Relaxed structures: Nb2IrAl3

Films of Nb2IrAl3 with (10-10) faces were cut to different thicknesses. Each has the bulk's composition, and bare surfaces. Indices refer to the conventional cell of the ordered crystal (P63/mmc). The in-plane lattice was held at the bulk's, and all atoms relaxed.

Nb2IrAl3 (P63/mmc), relaxed in r2SCAN+SOC:
{"group": "P6_3/mmc", "cell": {"a": 5.173, "c": 7.995}, "sites": [["Al", "6h", 0.1692, 0.3384, 0.75], ["Ir", "2a", 0, 0, 0], ["Nb", "4f", "1/3", "2/3", 0.0727]]}

The (10-10) surface of Nb2IrAl3 (P63/mmc), 4.5 Å film, relaxed in r2SCAN:
12
Lattice="5.1784 0 0 0 7.9847 0 0 0 16.0314" pbc="T T F"
Al 2.589 1.996 6.517
Nb 0 0.533 6.859
Nb 0 3.459 6.859
Al 1.258 5.989 7.122
Al 3.921 5.989 7.122
Ir 2.589 0 8.016
Ir 2.589 3.992 8.016
Al 1.258 1.996 8.91
Al 3.921 1.996 8.91
Nb 0 4.526 9.172
Nb 0 7.451 9.172
Al 2.589 5.989 9.514

The (10-10) surface of Nb2IrAl3 (P63/mmc), 4.5 Å film, relaxed in PBEsol:
12
Lattice="5.1605 0 0 0 7.9422 0 0 0 16.0314" pbc="T T F"
Al 2.58 1.986 6.522
Nb 0 0.547 6.891
Nb 0 3.424 6.891
Al 1.255 5.957 7.07
Al 3.905 5.957 7.07
Ir 2.58 0 8.016
Ir 2.58 3.971 8.016
Al 1.255 1.986 8.961
Al 3.905 1.986 8.961
Nb 0 4.518 9.141
Nb 0 7.395 9.141
Al 2.58 5.957 9.509

The (10-10) surface of Nb2IrAl3 (P63/mmc), 4.5 Å film, relaxed in r2SCAN+SOC:
12
Lattice="5.1736 0 0 0 7.9948 0 0 0 16.0314" pbc="T T F"
Al 2.587 1.999 6.518
Nb 0 0.533 6.861
Nb 0 3.465 6.861
Al 1.256 5.996 7.122
Al 3.917 5.996 7.122
Ir 2.587 0 8.016
Ir 2.587 3.997 8.016
Al 1.256 1.999 8.909
Al 3.917 1.999 8.909
Nb 0 4.53 9.17
Nb 0 7.462 9.17
Al 2.587 5.996 9.514

The (10-10) surface of Nb2IrAl3 (P63/mmc), 8.9 Å film, relaxed in r2SCAN:
24
Lattice="5.1784 0 0 0 7.9847 0 0 0 20.5006" pbc="T T F"
Al 2.589 1.996 6.439
Nb 0 0.578 6.879
Nb 0 3.414 6.879
Al 1.23 5.989 7.158
Al 3.948 5.989 7.158
Ir 2.589 4.015 7.881
Ir 2.589 7.962 7.881
Al 1.3 1.996 8.847
Al 3.878 1.996 8.847
Al 2.589 5.989 9.447
Nb 0 4.52 9.555
Nb 0 7.457 9.555
Nb 2.589 0.527 10.945
Nb 2.589 3.465 10.945
Al 0 1.996 11.054
Al 1.289 5.989 11.653
Al 3.89 5.989 11.653
Ir 0 0.022 12.619
Ir 0 3.97 12.619
Al 1.359 1.996 13.343
Al 3.819 1.996 13.343
Nb 2.589 4.57 13.621
Nb 2.589 7.407 13.621
Al 0 5.989 14.061

The (10-10) surface of Nb2IrAl3 (P63/mmc), 8.9 Å film, relaxed in PBEsol:
24
Lattice="5.1605 0 0 0 7.9422 0 0 0 20.5006" pbc="T T F"
Al 2.58 1.986 6.432
Nb 0 0.578 6.906
Nb 0 3.393 6.906
Al 1.225 5.957 7.149
Al 3.936 5.957 7.149
Ir 2.58 3.991 7.898
Ir 2.58 7.922 7.898
Al 1.296 1.986 8.86
Al 3.865 1.986 8.86
Al 2.58 5.957 9.448
Nb 0 4.499 9.551
Nb 0 7.414 9.551
Nb 2.58 0.528 10.95
Nb 2.58 3.443 10.95
Al 0 1.986 11.053
Al 1.285 5.957 11.641
Al 3.876 5.957 11.641
Ir 0 0.02 12.602
Ir 0 3.951 12.602
Al 1.355 1.986 13.352
Al 3.805 1.986 13.352
Nb 2.58 4.549 13.595
Nb 2.58 7.364 13.595
Al 0 5.957 14.068

The (10-10) surface of Nb2IrAl3 (P63/mmc), 8.9 Å film, relaxed in r2SCAN+SOC:
24
Lattice="5.1736 0 0 0 7.9948 0 0 0 20.5006" pbc="T T F"
Al 2.587 1.999 6.438
Nb 0 0.578 6.88
Nb 0 3.42 6.88
Al 1.23 5.996 7.16
Al 3.944 5.996 7.16
Ir 2.587 4.019 7.883
Ir 2.587 7.973 7.883
Al 1.3 1.999 8.847
Al 3.874 1.999 8.847
Al 2.587 5.996 9.447
Nb 0 4.526 9.556
Nb 0 7.466 9.556
Nb 2.587 0.528 10.945
Nb 2.587 3.469 10.945
Al 0 1.999 11.054
Al 1.287 5.996 11.654
Al 3.886 5.996 11.654
Ir 0 0.022 12.618
Ir 0 3.975 12.618
Al 1.357 1.999 13.34
Al 3.817 1.999 13.34
Nb 2.587 4.575 13.62
Nb 2.587 7.417 13.62
Al 0 5.996 14.063

The (10-10) surface of Nb2IrAl3 (P63/mmc), 13.4 Å film, relaxed in r2SCAN:
36
Lattice="5.1784 0 0 0 7.9847 0 0 0 24.9698" pbc="T T F"
Al 2.589 1.996 6.428
Nb 0 0.58 6.858
Nb 0 3.413 6.858
Al 1.232 5.989 7.173
Al 3.947 5.989 7.173
Ir 2.589 4.015 7.882
Ir 2.589 7.962 7.882
Al 1.304 1.996 8.829
Al 3.874 1.996 8.829
Nb 0 4.515 9.522
Al 2.589 5.989 9.47
Nb 0 7.462 9.522
Nb 2.589 0.571 10.977
Al 0 1.996 10.994
Nb 2.589 3.422 10.977
Al 1.321 5.989 11.709
Al 3.858 5.989 11.709
Ir 0 0 12.485
Ir 0 3.992 12.485
Al 1.321 1.996 13.261
Al 3.858 1.996 13.261
Nb 2.589 4.563 13.993
Al 0 5.989 13.976
Nb 2.589 7.414 13.993
Nb 0 0.523 15.447
Nb 0 3.47 15.447
Al 2.589 1.996 15.5
Al 1.304 5.989 16.141
Al 3.874 5.989 16.141
Ir 2.589 0.022 17.088
Ir 2.589 3.97 17.088
Al 1.232 1.996 17.797
Al 3.947 1.996 17.797
Nb 0 4.572 18.111
Nb 0 7.405 18.111
Al 2.589 5.989 18.542

The (10-10) surface of Nb2IrAl3 (P63/mmc), 13.4 Å film, relaxed in PBEsol:
36
Lattice="5.1605 0 0 0 7.9422 0 0 0 24.9698" pbc="T T F"
Al 2.58 1.986 6.428
Nb 0 0.579 6.894
Nb 0 3.393 6.894
Al 1.226 5.957 7.173
Al 3.935 5.957 7.173
Ir 2.58 3.991 7.907
Ir 2.58 7.922 7.907
Al 1.3 1.986 8.848
Al 3.861 1.986 8.848
Nb 0 4.495 9.53
Al 2.58 5.957 9.48
Nb 0 7.418 9.53
Nb 2.58 0.568 10.985
Al 0 1.986 10.997
Nb 2.58 3.403 10.985
Al 1.319 5.957 11.708
Al 3.841 5.957 11.708
Ir 0 0 12.485
Ir 0 3.971 12.485
Al 1.319 1.986 13.262
Al 3.841 1.986 13.262
Nb 2.58 4.54 13.985
Al 0 5.957 13.973
Nb 2.58 7.374 13.985
Nb 0 0.524 15.44
Nb 0 3.447 15.44
Al 2.58 1.986 15.489
Al 1.3 5.957 16.122
Al 3.861 5.957 16.122
Ir 2.58 0.02 17.063
Ir 2.58 3.951 17.063
Al 1.226 1.986 17.797
Al 3.935 1.986 17.797
Nb 0 4.55 18.076
Nb 0 7.364 18.076
Al 2.58 5.957 18.542

The (10-10) surface of Nb2IrAl3 (P63/mmc), 13.4 Å film, relaxed in r2SCAN+SOC:
36
Lattice="5.1736 0 0 0 7.9948 0 0 0 24.9698" pbc="T T F"
Al 2.587 1.999 6.428
Nb 0 0.579 6.863
Nb 0 3.419 6.863
Al 1.232 5.996 7.176
Al 3.942 5.996 7.176
Ir 2.587 4.019 7.885
Ir 2.587 7.973 7.885
Al 1.303 1.999 8.83
Al 3.87 1.999 8.83
Nb 0 4.521 9.527
Al 2.587 5.996 9.471
Nb 0 7.471 9.527
Nb 2.587 0.571 10.979
Al 0 1.999 10.996
Nb 2.587 3.427 10.979
Al 1.319 5.996 11.71
Al 3.854 5.996 11.71
Ir 0 0 12.485
Ir 0 3.997 12.485
Al 1.319 1.999 13.26
Al 3.854 1.999 13.26
Nb 2.587 4.568 13.991
Al 0 5.996 13.974
Nb 2.587 7.424 13.991
Nb 0 0.524 15.443
Nb 0 3.474 15.443
Al 2.587 1.999 15.498
Al 1.303 5.996 16.14
Al 3.87 5.996 16.14
Ir 2.587 0.022 17.085
Ir 2.587 3.975 17.085
Al 1.232 1.999 17.794
Al 3.942 1.999 17.794
Nb 0 4.576 18.107
Nb 0 7.416 18.107
Al 2.587 5.996 18.542
